Relaxed structures: Hf2Nb

Hydrostatic pressure was applied to Hf2Nb. The atoms and the lattice relaxed at each pressure.

Hf2Nb (P-3m1), at 1 GPa, relaxed in PBE (VASP):
{"group": "P-3m1", "cell": {"a": 3.206, "c": 14.22}, "sites": [["Hf", "2d", "1/3", "2/3", 0.4127], ["Hf", "2d", "1/3", "2/3", 0.7657], ["Nb", "2d", "1/3", "2/3", 0.0706]]}

Hf2Nb (P-3m1), at 2 GPa, relaxed in PBE (VASP):
{"group": "P-3m1", "cell": {"a": 3.197, "c": 14.191}, "sites": [["Hf", "2d", "1/3", "2/3", 0.4127], ["Hf", "2d", "1/3", "2/3", 0.7655], ["Nb", "2d", "1/3", "2/3", 0.0707]]}

Hf2Nb (P-3m1), at 4 GPa, relaxed in PBE (VASP):
{"group": "P-3m1", "cell": {"a": 3.178, "c": 14.131}, "sites": [["Hf", "2d", "1/3", "2/3", 0.4127], ["Hf", "2d", "1/3", "2/3", 0.7652], ["Nb", "2d", "1/3", "2/3", 0.071]]}
